Relaxed structures: HfZr2N3

A uniaxial stress strained HfZr2N3 along [100]. Positive strain is tensile. Indices refer to the conventional cell of the ordered crystal (P21/m). On the cubic axes of the simpler crystal in which Zr and Hf aren't told apart, [100] is of the type <211>. The atoms and the rest of the lattice relaxed, so that the only stress is the imposed one.

HfZr2N3 (P21/m), +0.5% uniaxial strain along [100], relaxed in PBE (VASP):
{"group": "P2_1/m", "cell": {"a": 5.64, "b": 3.229, "c": 7.914, "beta": 90.13}, "sites": [["Hf", "2e", 0.0841, 0.75, 0.1679], ["N", "2e", 0.0777, 0.75, 0.6713], ["N", "2e", 0.2391, 0.25, 0.0019], ["N", "2e", 0.4107, 0.75, 0.3306], ["Zr", "2e", 0.2526, 0.25, 0.5024], ["Zr", "2e", 0.4182, 0.75, 0.8342]]}

HfZr2N3 (P21/m), +1% uniaxial strain along [100], relaxed in PBE (VASP):
{"group": "P2_1/m", "cell": {"a": 5.668, "b": 3.226, "c": 7.902, "beta": 90.2}, "sites": [["Hf", "2e", 0.0843, 0.75, 0.168], ["N", "2e", 0.0775, 0.75, 0.6712], ["N", "2e", 0.2387, 0.25, 0.0019], ["N", "2e", 0.4105, 0.75, 0.3306], ["Zr", "2e", 0.2528, 0.25, 0.5026], ["Zr", "2e", 0.4183, 0.75, 0.8343]]}

HfZr2N3 (P21/m), +1.5% uniaxial strain along [100], relaxed in PBE (VASP):
{"group": "P2_1/m", "cell": {"a": 5.696, "b": 3.222, "c": 7.889, "beta": 90.27}, "sites": [["Hf", "2e", 0.0844, 0.75, 0.1681], ["N", "2e", 0.0773, 0.75, 0.6712], ["N", "2e", 0.2382, 0.25, 0.0019], ["N", "2e", 0.4102, 0.75, 0.3306], ["Zr", "2e", 0.2531, 0.25, 0.5028], ["Zr", "2e", 0.4184, 0.75, 0.8344]]}

HfZr2N3 (P21/m), +1.5% uniaxial strain along [100], other dimensions held, relaxed in PBE (VASP):
{"group": "P2_1/m", "cell": {"a": 5.696, "b": 3.232, "c": 7.927, "beta": 90.05}, "sites": [["Hf", "2e", 0.0843, 0.75, 0.168], ["N", "2e", 0.0773, 0.75, 0.6713], ["N", "2e", 0.2383, 0.25, 0.0019], ["N", "2e", 0.4102, 0.75, 0.3305], ["Zr", "2e", 0.2531, 0.25, 0.5026], ["Zr", "2e", 0.4185, 0.75, 0.8343]]}
